Relaxed structures: La2Ni4GeP3

One point defect at a time was put into La2Ni4GeP3: P-on-Ni antisite (next to 2 Ge and 2 P); La vacancy (next to 4 Ge, 4 La, 8 Ni and 6 P). The perfect cell has 30 atoms. Its lattice was held, and the atoms relaxed.

La2Ni4GeP3 (P4mm), relaxed in r2SCAN:
{"group": "P4mm", "cell": {"a": 4.036, "c": 9.773}, "sites": [["Ge", "1a", 0, 0, 0.6276], ["La", "1a", 0, 0, 0.0005], ["La", "1b", 0.5, 0.5, 0.4889], ["Ni", "2c", 0, 0.5, 0.244], ["Ni", "2c", 0, 0.5, 0.7544], ["P", "1a", 0, 0, 0.3598], ["P", "1b", 0.5, 0.5, 0.134], ["P", "1b", 0.5, 0.5, 0.8577]]}

La2Ni4GeP3 (P4mm), relaxed in PBEsol:
{"group": "P4mm", "cell": {"a": 3.995, "c": 9.64}, "sites": [["Ge", "1a", 0, 0, 0.3745], ["La", "1a", 0, 0, 0.9999], ["La", "1b", 0.5, 0.5, 0.5111], ["Ni", "2c", 0, 0.5, 0.2438], ["Ni", "2c", 0, 0.5, 0.7573], ["P", "1a", 0, 0, 0.639], ["P", "1b", 0.5, 0.5, 0.1352], ["P", "1b", 0.5, 0.5, 0.8725]]}

A neutral P-on-Ni antisite (next to 2 Ge and 2 P) in La2Ni4GeP3 (P4mm), 30-atom cell, relaxed in r2SCAN:
30
Lattice="4.0357 4.0357 0 -8.0713 4.0357 0 0 0 9.7734" pbc="T T T"
La -0.018 4.043 0.04
P -2.03 2.009 1.276
P -6.043 6.02 1.335
P -2.027 5.988 1.276
Ni -0.021 1.979 2.361
Ni -6.06 3.943 2.393
Ni -2.054 3.999 2.409
Ni 2.055 4.025 2.363
Ni -4.005 6.05 2.36
Ni -0.023 6.061 2.38
P -4.056 4.026 3.494
P -0.003 4.019 3.509
P -4.024 8.056 3.487
La -2.003 1.968 4.747
La -6.067 6.003 4.702
La -2.033 6.015 4.812
Ge -3.966 3.876 6.118
Ge 0 3.958 6.101
Ge -4.118 7.939 6.092
Ni 1.997 4.283 7.282
Ni 0.126 1.906 7.358
Ni -1.997 4.037 7.379
P -6.046 4.59 7.357
Ni -4.126 5.896 7.383
Ni -0.017 5.919 7.426
P -1.995 2.088 8.415
P 2.025 2.457 8.52
P -2.041 5.922 8.486
La -4.105 4.001 9.737
La -7.977 4.059 9.726

A neutral P-on-Ni antisite (next to 2 Ge and 2 P) in La2Ni4GeP3 (P4mm), 30-atom cell, relaxed in PBEsol:
30
Lattice="3.9946 3.9946 0 -7.9892 3.9946 0 0 0 9.6396" pbc="T T T"
La -0.026 4.014 0.035
P -2.007 2.001 1.207
P -2.008 5.945 1.212
P -5.982 5.992 1.263
Ni -0.011 1.963 2.317
Ni -5.992 3.945 2.335
Ni 2.022 4.003 2.328
Ni -3.975 5.973 2.314
Ni -0.019 5.989 2.337
Ni -2.029 3.975 2.364
P -3.983 7.97 3.442
P -4.011 3.979 3.454
P -0.002 3.976 3.466
La -6.002 5.94 4.644
La -1.982 1.949 4.688
La -2.008 5.966 4.737
Ge -3.911 3.854 6.005
Ge 0.005 3.922 6.001
Ge -4.085 7.873 5.997
Ni 1.975 4.168 7.249
P -5.989 4.469 7.236
Ni 0.128 1.906 7.282
Ni -1.969 3.987 7.287
Ni -4.106 5.857 7.296
Ni -0.01 5.872 7.322
P -1.974 2.049 8.348
P -2.024 5.878 8.39
P 2.001 2.36 8.519
La -7.897 4.022 9.596
La -4.061 3.966 9.593

A neutral La vacancy (next to 4 Ge, 4 La, 8 Ni and 6 P) in La2Ni4GeP3 (P4mm), 30-atom cell, relaxed in r2SCAN:
{"group": "Cmm2", "cell": {"a": 5.707, "b": 17.122, "c": 9.773}, "sites": [["Ge", "2a", 0, 0, 0.6186], ["Ge", "4e", 0, 0.3389, 0.6244], ["La", "2a", 0, 0, 0.0026], ["La", "4e", 0, 0.1658, 0.4892], ["La", "4e", 0, 0.333, 0.0004], ["Ni", "4c", 0.25, 0.25, 0.2466], ["Ni", "4c", 0.25, 0.25, 0.7478], ["Ni", "8f", 0.2442, 0.0811, 0.7529], ["Ni", "8f", 0.2492, 0.0814, 0.2494], ["P", "2a", 0, 0, 0.3626], ["P", "2b", 0, 0.5, 0.136], ["P", "2b", 0, 0.5, 0.8582], ["P", "4e", 0, 0.1659, 0.1404], ["P", "4e", 0, 0.1672, 0.8502], ["P", "4e", 0, 0.3347, 0.3612]]}

A neutral La vacancy (next to 4 Ge, 4 La, 8 Ni and 6 P) in La2Ni4GeP3 (P4mm), 30-atom cell, relaxed in PBEsol:
{"group": "Cmm2", "cell": {"a": 5.649, "b": 16.948, "c": 9.64}, "sites": [["Ge", "2a", 0, 0, 0.6179], ["Ge", "4e", 0, 0.3389, 0.6237], ["La", "2a", 0, 0, 0.0024], ["La", "4e", 0, 0.1662, 0.4889], ["La", "4e", 0, 0.3332, 0], ["Ni", "4c", 0.25, 0.25, 0.244], ["Ni", "4c", 0.25, 0.25, 0.7511], ["Ni", "8f", 0.244, 0.0815, 0.756], ["Ni", "8f", 0.2483, 0.0823, 0.2465], ["P", "2a", 0, 0, 0.3616], ["P", "2b", 0, 0.5, 0.1298], ["P", "2b", 0, 0.5, 0.8656], ["P", "4e", 0, 0.1662, 0.1316], ["P", "4e", 0, 0.1673, 0.8601], ["P", "4e", 0, 0.3345, 0.3606]]}
